Relaxed structures: HfTi3O8

The amount of Nb in HfTi3O8 was varied, by putting it in place of one Ti atom (site 2 of 2) in cells of 48 and 24 atoms. In each cell the atoms and the lattice relaxed.

Nb substituting for Ti (site 2 of 2) in HfTi3O8 (P-4m2), 8.33% Nb, spin-polarized, relaxed in PBE (Quantum ESPRESSO):
{"group": "I-4m2", "cell": {"a": 7.738, "c": 19.858}, "sites": [["Hf", "8h", 0.2488, 0.2512, 0.25], ["Nb", "2a", 0, 0, 0], ["O", "4e", 0, 0, 0.1011], ["O", "4e", 0, 0, 0.3997], ["O", "4f", 0, 0.5, 0.0999], ["O", "4f", 0, 0.5, 0.6009], ["O", "8i", 0, 0.249, 0.2792], ["O", "8i", 0, 0.25, 0.4801], ["O", "8i", 0, 0.2512, 0.9797], ["O", "8i", 0, 0.2519, 0.7789], ["O", "16j", 0.2498, 0.2499, 0.8593], ["Ti", "2b", 0, 0, 0.5], ["Ti", "4f", 0, 0.5, 0.0014], ["Ti", "8i", 0, 0.2486, 0.3812], ["Ti", "8i", 0, 0.2552, 0.8782]]}

Nb substituting for Ti (site 2 of 2) in HfTi3O8 (P-4m2), 16.7% Nb, spin-polarized, relaxed in PBE (Quantum ESPRESSO):
{"group": "I-42m", "cell": {"a": 5.492, "c": 19.878}, "sites": [["Hf", "4d", 0, 0.5, 0.25], ["Nb", "2a", 0, 0, 0], ["O", "4e", 0, 0, 0.1014], ["O", "4e", 0, 0, 0.3997], ["O", "8h", 0, 0.5, 0.1412], ["O", "8i", 0.2416, 0.2416, 0.2784], ["O", "8i", 0.2489, 0.2489, 0.4796], ["Ti", "2b", 0, 0, 0.5], ["Ti", "8i", 0.2455, 0.2455, 0.3785]]}
